Crystal record: Ag4Ga4SSe7 (Pm)

This crystal was built from In4Ga4SSe7 (Pm; itself made from GaSe by substitution) by replacing In by Ag.

Method
We optimised the atoms and lattice with plane-wave rev-vdW-DF2 in VASP, keeping the symmetry.

Computing times, on virtual CPUs of a shared Intel Xeon server
Method | k-points | One run
rev-vdW-DF2 (VASP) | 5×9×2 | 2.6 min on 12 CPUs
HSEsol (VASP) | 3×5×1 | 9.2 min on 16 CPUs
One run is the wall time to compute the 16-atom cell from scratch, at fixed geometry with those k-points, plus any analysis of its bands, orbitals and charges, which differs between methods.

An atom moved by 1.6 Å as the cell relaxed, so its bonds may not be those that it was built with. The cell's proportions changed by 74% as it relaxed. The formation energy's elemental references include the S8 molecule.

Properties
Property | rev-vdW-DF2
Formation energy (eV/atom) | −0.306
Volume per atom (Å³) | 24.26

It has no band gap in rev-vdW-DF2.

Structure
The crystal is monoclinic (Pm). Its primitive cell in fractional coordinates:
a, b, c = 6.959, 4.03, 15.967 Å; α, β, γ = 90°, 119.93°, 90°
S 0.1102 0 0.1678
Ga 0.2262 0.5 0.918
Ga 0.4818 0.5 0.5712
Ga 0.6992 0 0.9436
Ga 0.1593 0 0.3208
Se 0.5191 0.5 0.0799
Se 0.831 0.5 0.8802
Se 0.8335 0 0.3349
Se 0.7034 0 0.6499
Se 0.2809 0 0.8355
Se 0.4077 0.5 0.401
Se 0.2243 0.5 0.6286
Ag 0.8873 0.5 0.0735
Ag 0.8731 0.5 0.4442
Ag 0.4631 0 0.1694
Ag 0.9666 0 0.5816